Relaxed structures: Nb6C5N

Films of Nb6C5N with (10-10) faces were cut to different thicknesses. Each has the bulk's composition, and bare surfaces. Indices refer to the conventional cell of the ordered crystal (P-31m). On the hexagonal axes of the simpler crystal in which C and N aren't told apart, (10-10) is of the type {11-20}. The in-plane lattice was held at the bulk's, and all atoms relaxed.

The (10-10) surface of Nb6C5N (P-31m), 4.6 Å film, relaxed in r2SCAN (VASP):
12
Lattice="5.3542 0 0 0 5.3702 0 0 0 16.0705" pbc="T T F"
C 0 0 6.512
C 0 2.685 6.541
Nb 1.516 1.347 6.624
Nb 3.838 4.023 6.624
N 2.677 0 8.035
Nb 4.347 1.332 8.035
C 2.677 2.685 8.035
Nb 1.008 4.039 8.035
Nb 1.516 1.347 9.446
Nb 3.838 4.023 9.446
C 0 2.685 9.53
C 0 0 9.559

The (10-10) surface of Nb6C5N (P-31m), 4.6 Å film, relaxed in PBEsol (Quantum ESPRESSO):
12
Lattice="5.3193 0 0 0 5.3228 0 0 0 16.0705" pbc="T T F"
C 0 0 6.516
C 0 2.661 6.543
Nb 1.535 1.335 6.627
Nb 3.784 3.988 6.627
N 2.66 0 8.035
Nb 4.328 1.318 8.035
C 2.66 2.661 8.035
Nb 0.991 4.005 8.035
Nb 1.535 1.335 9.444
Nb 3.784 3.988 9.444
C 0 2.661 9.528
C 0 0 9.555

The (10-10) surface of Nb6C5N (P-31m), 9.2 Å film, relaxed in r2SCAN (VASP):
24
Lattice="5.3542 0 0 0 5.3702 0 0 0 20.6763" pbc="T T F"
C 0 2.685 6.545
C 0 0 6.553
Nb 1.524 1.348 6.595
Nb 3.83 4.022 6.595
N 2.677 0 7.984
Nb 4.433 1.348 8.002
C 2.677 2.685 7.95
Nb 0.921 4.022 8.002
C 0 0 9.601
Nb 1.759 1.359 9.554
C 0 2.685 9.588
Nb 3.595 4.012 9.554
C 2.677 0 11.076
Nb 4.436 1.359 11.122
C 2.677 2.685 11.089
Nb 0.918 4.012 11.122
N 0 0 12.692
Nb 1.756 1.348 12.674
C 0 2.685 12.726
Nb 3.598 4.022 12.674
C 2.677 0 14.123
Nb 4.202 1.348 14.082
C 2.677 2.685 14.132
Nb 1.153 4.022 14.082

The (10-10) surface of Nb6C5N (P-31m), 9.2 Å film, relaxed in PBEsol (Quantum ESPRESSO):
24
Lattice="5.3193 0 0 0 5.3228 0 0 0 20.6763" pbc="T T F"
C 0 2.661 6.55
C 0 0 6.554
Nb 1.552 1.333 6.613
Nb 3.768 3.99 6.613
N 2.66 0 8.008
Nb 4.397 1.335 8.02
C 2.66 2.661 7.981
Nb 0.923 3.988 8.02
C 0 0 9.597
Nb 1.753 1.343 9.565
C 0 2.661 9.587
Nb 3.567 3.98 9.565
C 2.66 0 11.079
Nb 4.412 1.343 11.112
C 2.66 2.661 11.09
Nb 0.907 3.98 11.112
N 0 0 12.668
Nb 1.737 1.335 12.657
C 0 2.661 12.696
Nb 3.582 3.988 12.657
C 2.66 0 14.122
Nb 4.211 1.333 14.064
C 2.66 2.661 14.127
Nb 1.108 3.99 14.064

The (10-10) surface of Nb6C5N (P-31m), 13.8 Å film, relaxed in r2SCAN (VASP):
36
Lattice="5.3542 0 0 0 5.3702 0 0 0 25.2821" pbc="T T F"
C 0 0 6.549
C 0 2.685 6.536
Nb 1.524 1.347 6.587
Nb 3.83 4.023 6.587
C 2.677 2.685 7.945
N 2.677 0 7.976
Nb 4.431 1.35 7.991
Nb 0.923 4.02 7.991
Nb 1.772 1.35 9.545
Nb 3.582 4.02 9.545
C 0 0 9.581
C 0 2.685 9.564
C 2.677 0 11.086
Nb 4.457 1.37 11.102
C 2.677 2.685 11.084
Nb 0.898 4.001 11.102
N 0 0 12.641
Nb 1.797 1.358 12.641
C 0 2.685 12.641
Nb 3.557 4.012 12.641
C 2.677 0 14.196
Nb 4.457 1.37 14.181
C 2.677 2.685 14.198
Nb 0.898 4.001 14.181
C 0 0 15.701
Nb 1.772 1.35 15.737
C 0 2.685 15.718
Nb 3.582 4.02 15.737
N 2.677 0 17.307
Nb 4.431 1.35 17.291
C 2.677 2.685 17.338
Nb 0.923 4.02 17.291
C 0 0 18.733
Nb 1.524 1.347 18.696
C 0 2.685 18.746
Nb 3.83 4.023 18.696

The (10-10) surface of Nb6C5N (P-31m), 13.8 Å film, relaxed in PBEsol (Quantum ESPRESSO):
36
Lattice="5.3193 0 0 0 5.3228 0 0 0 25.2821" pbc="T T F"
C 0 0 6.561
Nb 1.549 1.334 6.612
C 0 2.661 6.553
Nb 3.77 3.989 6.612
N 2.66 0 8.011
Nb 4.395 1.334 8.02
C 2.66 2.661 7.985
Nb 0.924 3.989 8.02
C 0 0 9.589
Nb 1.763 1.335 9.565
C 0 2.661 9.576
Nb 3.556 3.987 9.565
C 2.66 0 11.097
Nb 4.43 1.35 11.11
C 2.66 2.661 11.094
Nb 0.89 3.973 11.11
N 0 0 12.641
Nb 1.782 1.344 12.641
C 0 2.661 12.641
Nb 3.537 3.979 12.641
C 2.66 0 14.185
Nb 4.43 1.35 14.172
C 2.66 2.661 14.188
Nb 0.89 3.973 14.172
C 0 0 15.693
Nb 1.763 1.335 15.717
C 0 2.661 15.706
Nb 3.556 3.987 15.717
N 2.66 0 17.271
Nb 4.395 1.334 17.262
C 2.66 2.661 17.297
Nb 0.924 3.989 17.262
C 0 0 18.721
Nb 1.549 1.334 18.67
C 0 2.661 18.729
Nb 3.77 3.989 18.67
